Relaxed structures: Ag2CuSn

Hydrostatic pressure was applied to Ag2CuSn. The atoms and the lattice relaxed at each pressure.

Ag2CuSn (Pmm2), relaxed in PBE (VASP):
{"group": "Pmm2", "cell": {"a": 4.718, "b": 5.988, "c": 5.074}, "sites": [["Ag", "1b", 0, 0.5, 0.3203], ["Ag", "1c", 0.5, 0, 0.6788], ["Ag", "2g", 0, 0.2514, 0.8397], ["Cu", "2h", 0.5, 0.2483, 0.1664], ["Sn", "1a", 0, 0, 0.3202], ["Sn", "1d", 0.5, 0.5, 0.6687]]}

Ag2CuSn (Pmm2), at 5 GPa, relaxed in PBE (VASP):
{"group": "Pmm2", "cell": {"a": 4.641, "b": 5.881, "c": 4.99}, "sites": [["Ag", "1b", 0, 0.5, 0.3213], ["Ag", "1c", 0.5, 0, 0.6761], ["Ag", "2g", 0, 0.2513, 0.8391], ["Cu", "2h", 0.5, 0.2485, 0.1672], ["Sn", "1a", 0, 0, 0.3203], ["Sn", "1d", 0.5, 0.5, 0.6696]]}

Ag2CuSn (Pmm2), at 10 GPa, relaxed in PBE (VASP):
{"group": "Pmm2", "cell": {"a": 4.58, "b": 5.801, "c": 4.925}, "sites": [["Ag", "1b", 0, 0.5, 0.3219], ["Ag", "1c", 0.5, 0, 0.6745], ["Ag", "2g", 0, 0.2511, 0.8387], ["Cu", "2h", 0.5, 0.2488, 0.1678], ["Sn", "1a", 0, 0, 0.3203], ["Sn", "1d", 0.5, 0.5, 0.6705]]}

Ag2CuSn (Pmm2), at 15 GPa, relaxed in PBE (VASP):
{"group": "Pmm2", "cell": {"a": 4.53, "b": 5.737, "c": 4.87}, "sites": [["Ag", "1b", 0, 0.5, 0.3225], ["Ag", "1c", 0.5, 0, 0.6735], ["Ag", "2g", 0, 0.251, 0.8384], ["Cu", "2h", 0.5, 0.249, 0.1681], ["Sn", "1a", 0, 0, 0.3202], ["Sn", "1d", 0.5, 0.5, 0.6708]]}

Ag2CuSn (Pmm2), at 20 GPa, relaxed in PBE (VASP):
{"group": "Pmm2", "cell": {"a": 4.487, "b": 5.682, "c": 4.824}, "sites": [["Ag", "1b", 0, 0.5, 0.3227], ["Ag", "1c", 0.5, 0, 0.6731], ["Ag", "2g", 0, 0.2509, 0.8382], ["Cu", "2h", 0.5, 0.2491, 0.1683], ["Sn", "1a", 0, 0, 0.3204], ["Sn", "1d", 0.5, 0.5, 0.6709]]}
